Relaxed structures: In2Ga3As2Sb3

In In2Ga3As2Sb3, every Ga atom was replaced by B or Al. Each began in the structure of In2Ga3As2Sb3, and the atoms and the lattice relaxed within its symmetry.

In2Ga3As2Sb3 (Imm2), relaxed in HSE06 (our DFT code):
{"group": "Imm2", "cell": {"a": 4.33, "b": 4.332, "c": 30.654}, "sites": [["As", "2a", 0, 0, 0.4487], ["As", "2a", 0, 0, 0.8486], ["Ga", "2b", 0, 0.5, 0.2054], ["Ga", "2b", 0, 0.5, 0.8054], ["Ga", "2b", 0, 0.5, 0.992], ["In", "2b", 0, 0.5, 0.3987], ["In", "2b", 0, 0.5, 0.5986], ["Sb", "2a", 0, 0, 0.0417], ["Sb", "2a", 0, 0, 0.2554], ["Sb", "2a", 0, 0, 0.6556]]}

In2Ga3As2Sb3 (Imm2), relaxed in LDA (CP2K):
{"group": "Imm2", "cell": {"a": 4.283, "b": 4.283, "c": 30.249}, "sites": [["As", "2a", 0, 0, 0.0512], ["As", "2a", 0, 0, 0.6516], ["Ga", "2b", 0, 0.5, 0.0079], ["Ga", "2b", 0, 0.5, 0.1947], ["Ga", "2b", 0, 0.5, 0.7946], ["In", "2b", 0, 0.5, 0.4014], ["In", "2b", 0, 0.5, 0.6014], ["Sb", "2a", 0, 0, 0.2446], ["Sb", "2a", 0, 0, 0.4583], ["Sb", "2a", 0, 0, 0.8442]]}

In2B3As2Sb3 (Imm2), relaxed in PBEsol (our DFT code):
{"group": "Imm2", "cell": {"a": 3.787, "b": 3.878, "c": 29.363}, "sites": [["As", "2b", 0, 0.5, 0.0447], ["As", "2b", 0, 0.5, 0.6633], ["B", "2a", 0, 0, 0.0091], ["B", "2a", 0, 0, 0.2009], ["B", "2a", 0, 0, 0.788], ["In", "2a", 0, 0, 0.3997], ["In", "2a", 0, 0, 0.6046], ["Sb", "2b", 0, 0.5, 0.2438], ["Sb", "2b", 0, 0.5, 0.4657], ["Sb", "2b", 0, 0.5, 0.8302]]}

In2B3As2Sb3 (Imm2), relaxed in HSE06 (our DFT code):
{"group": "Imm2", "cell": {"a": 3.866, "b": 3.872, "c": 29.1}, "sites": [["As", "2b", 0, 0.5, 0.4545], ["As", "2b", 0, 0.5, 0.8363], ["B", "2a", 0, 0, 0.2114], ["B", "2a", 0, 0, 0.7984], ["B", "2a", 0, 0, 0.9929], ["In", "2a", 0, 0, 0.3955], ["In", "2a", 0, 0, 0.602], ["Sb", "2b", 0, 0.5, 0.0359], ["Sb", "2b", 0, 0.5, 0.255], ["Sb", "2b", 0, 0.5, 0.6682]]}

In2B3As2Sb3 (Imm2), relaxed in LDA (CP2K):
{"group": "Imm2", "cell": {"a": 3.781, "b": 3.843, "c": 29.109}, "sites": [["As", "2a", 0, 0, 0.0449], ["As", "2a", 0, 0, 0.6635], ["B", "2b", 0, 0.5, 0.0085], ["B", "2b", 0, 0.5, 0.201], ["B", "2b", 0, 0.5, 0.7882], ["In", "2b", 0, 0.5, 0.3993], ["In", "2b", 0, 0.5, 0.6047], ["Sb", "2a", 0, 0, 0.244], ["Sb", "2a", 0, 0, 0.4653], ["Sb", "2a", 0, 0, 0.8306]]}

In2Al3As2Sb3 (Imm2), relaxed in PBEsol (our DFT code) (doubtful: two programs disagree under PBEsol):
{"group": "Imm2", "cell": {"a": 4.326, "b": 4.327, "c": 30.527}, "sites": [["Al", "2b", 0, 0.5, 0.2053], ["Al", "2b", 0, 0.5, 0.8065], ["Al", "2b", 0, 0.5, 0.9913], ["As", "2a", 0, 0, 0.449], ["As", "2a", 0, 0, 0.8487], ["In", "2b", 0, 0.5, 0.3988], ["In", "2b", 0, 0.5, 0.5981], ["Sb", "2a", 0, 0, 0.0413], ["Sb", "2a", 0, 0, 0.2559], ["Sb", "2a", 0, 0, 0.6551]]}

In2Al3As2Sb3 (Imm2), relaxed in HSE06 (our DFT code):
{"group": "Imm2", "cell": {"a": 4.335, "b": 4.335, "c": 30.657}, "sites": [["Al", "2b", 0, 0.5, 0.2053], ["Al", "2b", 0, 0.5, 0.8062], ["Al", "2b", 0, 0.5, 0.9915], ["As", "2a", 0, 0, 0.449], ["As", "2a", 0, 0, 0.8486], ["In", "2b", 0, 0.5, 0.3988], ["In", "2b", 0, 0.5, 0.5982], ["Sb", "2a", 0, 0, 0.0413], ["Sb", "2a", 0, 0, 0.2558], ["Sb", "2a", 0, 0, 0.6552]]}

In2Al3As2Sb3 (Imm2), relaxed in LDA (CP2K):
{"group": "Imm2", "cell": {"a": 4.292, "b": 4.292, "c": 30.275}, "sites": [["Al", "2a", 0, 0, 0.0084], ["Al", "2a", 0, 0, 0.1939], ["Al", "2a", 0, 0, 0.7948], ["As", "2b", 0, 0.5, 0.0508], ["As", "2b", 0, 0.5, 0.6515], ["In", "2a", 0, 0, 0.4018], ["In", "2a", 0, 0, 0.6012], ["Sb", "2b", 0, 0.5, 0.2443], ["Sb", "2b", 0, 0.5, 0.4586], ["Sb", "2b", 0, 0.5, 0.8448]]}

In2Al3As2Sb3 (Imm2), held on the lattice of In2Ga3As2Sb3, relaxed in r2SCAN (our DFT code):
{"group": "Imm2", "cell": {"a": 4.328, "b": 4.329, "c": 30.645}, "sites": [["Al", "2b", 0, 0.5, 0.2054], ["Al", "2b", 0, 0.5, 0.8064], ["Al", "2b", 0, 0.5, 0.9913], ["As", "2a", 0, 0, 0.449], ["As", "2a", 0, 0, 0.8486], ["In", "2b", 0, 0.5, 0.3988], ["In", "2b", 0, 0.5, 0.5981], ["Sb", "2a", 0, 0, 0.0411], ["Sb", "2a", 0, 0, 0.256], ["Sb", "2a", 0, 0, 0.6553]]}

In2Al3As2Sb3 (Imm2), held on the lattice of In2Ga3As2Sb3, relaxed in PBEsol (our DFT code):
{"group": "Imm2", "cell": {"a": 4.316, "b": 4.317, "c": 30.479}, "sites": [["Al", "2b", 0, 0.5, 0.2053], ["Al", "2b", 0, 0.5, 0.8065], ["Al", "2b", 0, 0.5, 0.9913], ["As", "2a", 0, 0, 0.449], ["As", "2a", 0, 0, 0.8487], ["In", "2b", 0, 0.5, 0.3988], ["In", "2b", 0, 0.5, 0.5981], ["Sb", "2a", 0, 0, 0.0412], ["Sb", "2a", 0, 0, 0.2559], ["Sb", "2a", 0, 0, 0.6551]]}

In2Al3As2Sb3 (Imm2), held on the lattice of In2Ga3As2Sb3, relaxed in HSE06 (our DFT code):
{"group": "Imm2", "cell": {"a": 4.33, "b": 4.332, "c": 30.655}, "sites": [["Al", "2a", 0, 0, 0.2053], ["Al", "2a", 0, 0, 0.8062], ["Al", "2a", 0, 0, 0.9915], ["As", "2b", 0, 0.5, 0.449], ["As", "2b", 0, 0.5, 0.8486], ["In", "2a", 0, 0, 0.3988], ["In", "2a", 0, 0, 0.5982], ["Sb", "2b", 0, 0.5, 0.0413], ["Sb", "2b", 0, 0.5, 0.2558], ["Sb", "2b", 0, 0.5, 0.6552]]}

In2Al3As2Sb3 (Imm2), held on the lattice of In2Ga3As2Sb3, relaxed in LDA (CP2K):
{"group": "Imm2", "cell": {"a": 4.283, "b": 4.283, "c": 30.249}, "sites": [["Al", "2b", 0, 0.5, 0.0084], ["Al", "2b", 0, 0.5, 0.1939], ["Al", "2b", 0, 0.5, 0.7948], ["As", "2a", 0, 0, 0.0508], ["As", "2a", 0, 0, 0.6515], ["In", "2b", 0, 0.5, 0.4018], ["In", "2b", 0, 0.5, 0.6012], ["Sb", "2a", 0, 0, 0.2443], ["Sb", "2a", 0, 0, 0.4586], ["Sb", "2a", 0, 0, 0.8448]]}
